Relaxed structures: ZnS

In ZnS, one S atom in 15 (site 1 of 5) was replaced by P or Sb. All runs used one cell of 30 atoms, in which the atoms and the lattice relaxed.

P substituting for S (site 1 of 5) in ZnS (Cm), 1 in 15, relaxed in PBEsol (VASP):
30
Lattice="0.0019 6.5493 -0.0009 -5.6746 -3.2763 0.0017 1.888 1.09 15.5517" pbc="T T T"
P -3.785 -2.185 0.8
S -1.893 1.091 0.772
S 0.001 4.364 0.771
Zn -3.79 -2.188 3.086
Zn -1.897 1.087 3.111
Zn -0.005 4.363 3.11
S -3.788 0.001 3.913
S -0.01 -0.006 3.913
S -1.891 3.269 3.913
Zn -3.786 0.003 6.224
Zn -0.008 -0.005 6.223
Zn -1.888 3.268 6.223
S -1.898 -1.096 7.007
S -3.784 2.185 7.01
S 0.002 2.18 7.009
Zn -1.892 -1.092 9.326
Zn -3.781 2.183 9.332
Zn 0.002 2.183 9.331
S -3.781 -0.002 10.114
S -0.002 -0.001 10.112
S -1.89 3.276 10.113
Zn -3.771 -0.006 12.434
Zn -0.008 -0.005 12.432
Zn -1.888 3.287 12.433
S -3.793 -2.19 13.209
S -1.889 1.105 13.209
S 0.014 4.361 13.208
Zn -3.759 -2.17 15.54
Zn -1.893 1.055 15.539
Zn -0.031 4.382 15.538

Sb substituting for S (site 1 of 5) in ZnS (Cm), 1 in 15, spin-polarized, relaxed in PBEsol (VASP):
30
Lattice="0.0002 6.5925 0.0005 -5.7096 -3.2964 -0.0009 1.905 1.0999 15.7394" pbc="T T T"
Sb -3.808 -2.199 0.846
S -1.905 1.096 0.803
S -0.003 4.395 0.803
Zn -1.903 1.098 3.191
Zn 0 4.396 3.192
Zn -3.804 -2.196 3.363
S -3.807 0.041 4.028
S -0.033 -0.019 4.028
S -1.867 3.275 4.029
Zn -3.809 0.029 6.346
Zn -0.019 -0.011 6.345
Zn -1.879 3.28 6.346
S -1.918 -1.107 7.104
S -3.806 2.216 7.12
S 0.016 2.189 7.12
Zn -1.905 -1.1 9.42
Zn -3.804 2.203 9.444
Zn 0.006 2.196 9.445
S -3.797 0 10.208
S -0.008 -0.005 10.21
S -1.898 3.304 10.209
Zn -3.787 -0.008 12.526
Zn -0.017 -0.01 12.528
Zn -1.9 3.318 12.527
S -3.832 -2.212 13.293
S -1.901 1.132 13.298
S 0.03 4.38 13.298
Zn 1.769 1.021 15.605
Zn -1.904 1.257 15.607
Zn 0.137 4.315 15.608
